Relaxed structures: Ga7PAs6

One point defect at a time was put into Ga7PAs6: As vacancy (site 2 of 6); P-on-As antisite (site 4 of 6); O interstitial. The perfect cell has 42 atoms. Its lattice was held, and the atoms relaxed.

Ga7PAs6 (R3m), relaxed in r2SCAN+D3(BJ)-ATM:
{"group": "R3m", "cell": {"a": 3.971, "c": 68.064}, "sites": [["As", "3a", 0, 0, 0.1784], ["As", "3a", 0, 0, 0.3223], ["As", "3a", 0, 0, 0.4637], ["As", "3a", 0, 0, 0.6077], ["As", "3a", 0, 0, 0.7491], ["As", "3a", 0, 0, 0.893], ["Ga", "3a", 0, 0, 0.0011], ["Ga", "3a", 0, 0, 0.1425], ["Ga", "3a", 0, 0, 0.2864], ["Ga", "3a", 0, 0, 0.4279], ["Ga", "3a", 0, 0, 0.5718], ["Ga", "3a", 0, 0, 0.7132], ["Ga", "3a", 0, 0, 0.8571], ["P", "3a", 0, 0, 0.0357]]}

A neutral As vacancy (site 2 of 6) in Ga7PAs6 (R3m), 42-atom cell, relaxed in r2SCAN:
41
Lattice="0 6.9031 0 -5.9782 3.4515 0 -1.9927 1.1505 22.7727" pbc="T T T"
As -4.015 4.622 0.735
As -6.012 8.073 0.711
As -2.025 8.069 0.735
Ga -3.989 4.607 3.205
Ga -5.985 8.057 3.186
Ga -1.999 8.054 3.205
As -5.981 5.757 4.043
As -3.991 9.204 4.043
As -1.988 5.75 4.056
Ga -3.965 2.294 6.516
Ga -5.962 5.738 6.516
Ga -1.956 5.731 6.535
As -3.956 6.886 7.342
As -5.942 3.45 7.386
As -1.973 3.421 7.386
Ga -3.874 6.839 9.8
Ga -1.98 3.376 9.874
Ga -5.906 3.478 9.874
As -5.924 8.022 10.557
As -3.888 4.6 10.78
As -1.942 7.97 10.78
Ga -5.646 7.862 12.933
Ga -3.667 4.765 13.33
Ga -1.974 7.696 13.33
As -3.904 2.328 13.886
As -5.961 5.669 13.886
Ga -2.174 5.857 15.867
Ga -6.078 5.824 16.31
Ga -4.097 9.254 16.31
As -2.099 3.589 17.004
As -6.151 10.378 17.004
As -4.052 6.941 17.068
Ga -2.054 3.528 19.49
Ga -4.016 6.921 19.533
Ga -6.075 10.369 19.49
P -2.048 1.207 20.263
P -4.062 4.622 20.263
P -6.024 8.08 20.266
Ga -2.025 1.182 22.647
Ga -4.029 4.615 22.647
Ga -6.01 8.072 22.648

A neutral As vacancy (site 2 of 6) in Ga7PAs6 (R3m), 42-atom cell, relaxed in PBEsol:
41
Lattice="0 6.8934 0 -5.9698 3.4467 0 -1.9899 1.1489 22.7344" pbc="T T T"
As -4.01 4.616 0.73
As -6.003 8.062 0.701
As -2.023 8.058 0.73
Ga -3.982 4.601 3.199
Ga -5.977 8.046 3.175
Ga -1.996 8.042 3.199
As -5.973 5.751 4.037
As -3.987 9.191 4.037
As -1.985 5.742 4.053
Ga -3.961 2.292 6.508
Ga -5.955 5.731 6.508
Ga -1.953 5.723 6.533
As -3.952 6.877 7.337
As -5.933 3.447 7.384
As -1.972 3.415 7.384
Ga -3.864 6.827 9.797
Ga -1.978 3.37 9.871
Ga -5.898 3.475 9.871
As -5.915 8.011 10.544
As -3.88 4.594 10.787
As -1.938 7.957 10.787
Ga -5.669 7.869 12.932
Ga -3.625 4.782 13.329
Ga -1.974 7.642 13.329
As -3.883 2.33 13.857
As -5.949 5.645 13.857
Ga -2.172 5.849 15.794
Ga -6.075 5.818 16.278
Ga -4.096 9.245 16.278
As -2.1 3.597 16.964
As -4.04 6.928 17.026
As -6.155 10.361 16.964
Ga -2.051 3.527 19.449
Ga -6.07 10.353 19.449
Ga -4.007 6.909 19.492
P -2.045 1.209 20.219
P -4.059 4.613 20.219
P -6.013 8.067 20.222
Ga -2.022 1.181 22.599
Ga -4.024 4.607 22.599
Ga -6 8.059 22.601

A neutral P-on-As antisite (site 4 of 6) in Ga7PAs6 (R3m), 42-atom cell, relaxed in r2SCAN:
42
Lattice="0 6.9031 0 -5.9782 3.4515 0 -1.9927 1.1505 22.7727" pbc="T T T"
As -3.988 4.603 0.766
As -5.976 8.055 0.766
As -1.993 8.051 0.766
Ga -3.987 4.603 3.22
Ga -5.977 8.055 3.22
Ga -1.993 8.051 3.22
As -3.98 2.305 4.051
As -1.993 5.746 4.051
As -5.984 5.756 4.051
Ga -3.937 2.329 6.508
Ga -1.993 5.696 6.508
Ga -6.027 5.781 6.508
As -5.978 3.451 7.306
P -1.993 3.451 7.308
As -3.985 6.903 7.306
Ga -1.993 3.452 9.693
Ga -5.978 3.452 9.753
Ga -3.986 6.903 9.753
As -1.993 1.16 10.565
As -3.977 4.597 10.565
As -5.987 8.049 10.565
Ga -1.993 1.158 13.02
Ga -3.979 4.598 13.02
Ga -5.985 8.05 13.02
As -5.974 5.75 13.851
As -1.993 5.757 13.851
As -3.989 9.202 13.851
Ga -5.977 5.752 16.306
Ga -1.992 5.754 16.306
Ga -3.987 9.203 16.306
As -5.978 3.452 17.138
As -1.993 3.452 17.134
As -3.985 6.903 17.138
Ga -5.978 3.452 19.597
Ga -1.993 3.452 19.594
Ga -3.985 6.902 19.597
P -1.993 1.151 20.336
P -3.985 4.602 20.34
P -5.979 8.053 20.336
Ga -1.993 1.151 22.703
Ga -3.985 4.602 22.709
Ga -5.979 8.053 22.703

A neutral P-on-As antisite (site 4 of 6) in Ga7PAs6 (R3m), 42-atom cell, relaxed in PBEsol:
42
Lattice="0 6.8934 0 -5.9698 3.4467 0 -1.9899 1.1489 22.7344" pbc="T T T"
As -3.983 4.597 0.763
As -5.967 8.044 0.763
As -1.99 8.039 0.763
Ga -3.982 4.597 3.213
Ga -5.968 8.043 3.213
Ga -1.99 8.04 3.213
As -3.974 2.301 4.044
As -5.976 5.748 4.044
As -1.99 5.737 4.044
Ga -3.929 2.327 6.497
Ga -1.99 5.686 6.497
Ga -6.02 5.774 6.497
As -5.97 3.447 7.292
P -1.99 3.447 7.295
As -3.98 6.893 7.292
Ga -5.97 3.447 9.736
Ga -1.99 3.447 9.673
Ga -3.98 6.893 9.736
As -1.99 1.16 10.547
As -3.971 4.59 10.547
As -5.979 8.037 10.547
Ga -1.99 1.157 12.998
Ga -3.973 4.592 12.999
Ga -5.977 8.038 12.998
As -5.965 5.742 13.829
As -1.99 5.75 13.829
As -3.984 9.188 13.829
Ga -5.968 5.744 16.281
Ga -1.99 5.746 16.281
Ga -3.981 9.19 16.281
As -5.969 3.447 17.113
As -1.99 3.447 17.108
As -3.98 6.893 17.113
Ga -5.969 3.447 19.568
Ga -1.991 3.447 19.565
Ga -3.98 6.893 19.568
P -1.99 1.149 20.3
P -3.98 4.595 20.305
P -5.97 8.042 20.3
Ga -1.99 1.149 22.661
Ga -3.98 4.595 22.669
Ga -5.97 8.042 22.661

A neutral O interstitial in Ga7PAs6 (R3m), 42-atom cell, relaxed in r2SCAN:
43
Lattice="0 6.9031 0 -5.9782 3.4515 0 -1.9927 1.1505 22.7727" pbc="T T T"
As -2.08 1.201 0.794
As -4.07 4.647 0.79
As -0.081 4.653 0.79
Ga -2.049 1.183 3.243
Ga -4.04 4.632 3.239
Ga -6.031 8.086 3.239
As -4.036 2.33 4.061
As -6.028 5.782 4.06
As -2.043 5.781 4.06
Ga -4.001 2.31 6.509
Ga -5.996 5.763 6.51
Ga -2.01 5.762 6.51
As -5.989 3.458 7.326
As -2.007 3.46 7.332
As -3.999 6.911 7.332
Ga -5.954 3.437 9.773
Ga -1.975 3.442 9.783
Ga -3.969 6.893 9.783
As -1.961 1.132 10.588
As -3.965 4.592 10.606
As -5.959 8.041 10.606
Ga -1.919 1.108 13.031
Ga -3.936 4.582 13.059
Ga -5.936 8.021 13.059
As -3.907 2.256 13.815
As -5.929 5.725 13.898
As -1.945 5.724 13.898
Ga -3.844 2.219 16.238
Ga -5.881 5.709 16.362
Ga -1.907 5.69 16.362
As -5.809 3.354 17.022
As -1.924 3.394 17.187
As -3.901 6.872 17.187
Ga -5.715 3.3 19.436
O -7.301 4.215 19.466
Ga -2.179 3.632 19.635
Ga -4.235 6.974 19.635
P -2.417 1.395 20.41
P -4.091 4.732 20.387
P -6.144 8.08 20.387
Ga -2.084 1.203 22.738
Ga -4.071 4.653 22.746
Ga -6.065 8.102 22.746

A neutral O interstitial in Ga7PAs6 (R3m), 42-atom cell, relaxed in PBEsol:
43
Lattice="0 6.8934 0 -5.9698 3.4467 0 -1.9899 1.1489 22.7344" pbc="T T T"
As -2.068 1.194 0.782
As -4.06 4.638 0.79
As -0.077 4.644 0.79
Ga -2.04 1.178 3.23
Ga -4.032 4.623 3.234
Ga -6.02 8.073 3.234
As -4.025 2.324 4.052
As -6.018 5.772 4.053
As -2.038 5.772 4.053
Ga -3.991 2.304 6.496
Ga -5.985 5.753 6.499
Ga -2.005 5.753 6.499
As -5.976 3.45 7.313
As -2.001 3.454 7.322
As -3.992 6.9 7.322
Ga -5.941 3.43 9.756
Ga -1.971 3.437 9.769
Ga -3.962 6.882 9.769
As -1.955 1.129 10.57
As -3.958 4.585 10.593
As -5.95 8.029 10.593
Ga -1.913 1.104 13.01
Ga -3.932 4.577 13.043
Ga -5.93 8.009 13.043
As -3.901 2.252 13.79
As -5.922 5.718 13.882
As -1.943 5.716 13.882
Ga -3.832 2.213 16.21
Ga -5.87 5.701 16.343
Ga -1.903 5.68 16.343
As -5.797 3.347 16.992
As -1.92 3.386 17.166
As -3.892 6.863 17.166
Ga -5.715 3.3 19.407
O -7.313 4.222 19.381
Ga -2.193 3.637 19.605
Ga -4.246 6.974 19.605
P -2.423 1.399 20.366
P -4.101 4.737 20.357
P -6.153 8.077 20.357
Ga -2.069 1.194 22.688
Ga -4.061 4.645 22.708
Ga -6.053 8.088 22.708

A neutral O interstitial in Ga7PAs6 (R3m), 42-atom cell, relaxed in r2SCAN+D3(BJ)-ATM:
43
Lattice="0 6.8774 0 -5.956 3.4387 0 -1.9853 1.1462 22.6881" pbc="T T T"
As -2.07 1.195 0.789
As -4.054 4.63 0.788
As -0.08 4.635 0.788
Ga -2.04 1.178 3.229
Ga -4.024 4.614 3.227
Ga -6.008 8.055 3.227
As -4.02 2.321 4.046
As -6.006 5.76 4.045
As -2.035 5.76 4.045
Ga -3.984 2.3 6.484
Ga -5.972 5.741 6.486
Ga -2.002 5.74 6.486
As -5.965 3.444 7.299
As -1.998 3.446 7.306
As -3.984 6.885 7.306
Ga -5.93 3.423 9.736
Ga -1.967 3.429 9.747
Ga -3.953 6.866 9.747
As -1.952 1.127 10.548
As -3.95 4.575 10.568
As -5.936 8.011 10.568
Ga -1.909 1.102 12.982
Ga -3.921 4.565 13.012
Ga -5.914 7.991 13.012
As -3.891 2.247 13.762
As -5.907 5.704 13.849
As -1.937 5.702 13.849
Ga -3.824 2.208 16.176
Ga -5.857 5.687 16.304
Ga -1.897 5.668 16.304
As -5.783 3.339 16.956
As -1.914 3.379 17.126
As -3.883 6.846 17.126
Ga -5.698 3.29 19.363
O -7.283 4.205 19.374
Ga -2.178 3.623 19.562
Ga -4.227 6.952 19.562
P -2.413 1.393 20.333
P -4.084 4.72 20.313
P -6.13 8.054 20.313
Ga -2.072 1.196 22.651
Ga -4.055 4.635 22.662
Ga -6.042 8.072 22.662
